Relaxed structures: Cr2VAs2I2

Films of Cr2VAs2I2 with (001) faces were cut to different thicknesses. Each has the bulk's composition, and bare surfaces. Indices refer to the conventional cell of the ordered crystal (C2/m). The in-plane lattice was held at the bulk's, and all atoms relaxed.

The (001) surface of Cr2VAs2I2 (C2/m), 6.1 Å film, spin-polarized, relaxed in PBEsol:
7
Lattice="6.995 0 0 -1.0327 3.6581 0 0 0 16.7268" pbc="T T F"
I 2.843 0.803 6.49
Cr 0.354 2.075 7.2
As 5.333 3.48 7.17
V 3.166 2.869 8.363
Cr 0.017 0.005 9.527
As 0.999 2.257 9.557
I 4.522 1.277 10.237

The (001) surface of Cr2VAs2I2 (C2/m), 12.2 Å film, spin-polarized, relaxed in PBEsol:
14
Lattice="6.995 0 0 -1.0327 3.6581 0 0 0 22.851" pbc="T T F"
I 2.921 0.825 6.51
Cr 0.44 2.099 7.255
As 5.437 3.51 7.351
V 3.22 2.884 8.372
As 1.111 2.288 9.598
Cr 0.158 0.044 9.737
I 4.533 1.28 10.21
I 0.036 0.01 12.641
Cr 4.412 1.246 13.114
As 2.426 2.66 13.253
V 0.317 2.064 14.479
As 5.095 1.438 15.5
Cr 3.097 2.849 15.596
I 1.648 0.465 16.341

The (001) surface of Cr2VAs2I2 (C2/m), 18.4 Å film, spin-polarized, relaxed in PBEsol:
21
Lattice="6.995 0 0 -1.0327 3.6581 0 0 0 28.9752" pbc="T T F"
I 2.923 0.825 6.514
Cr 0.436 2.098 7.238
As 5.431 3.508 7.341
V 3.223 2.885 8.382
As 1.099 2.285 9.579
Cr 0.146 0.041 9.723
I 4.53 1.279 10.237
I 0.117 0.033 12.646
Cr 4.515 1.275 13.174
As 2.544 2.693 13.429
V 0.37 2.079 14.488
As 5.191 1.466 15.547
Cr 3.22 2.884 15.802
I 1.656 0.468 16.33
I 3.206 2.88 18.738
Cr 1.627 0.459 19.252
As -0.359 1.873 19.396
V 4.513 1.274 20.593
As 2.304 0.65 21.634
Cr 0.305 2.061 21.737
I 4.812 3.333 22.461
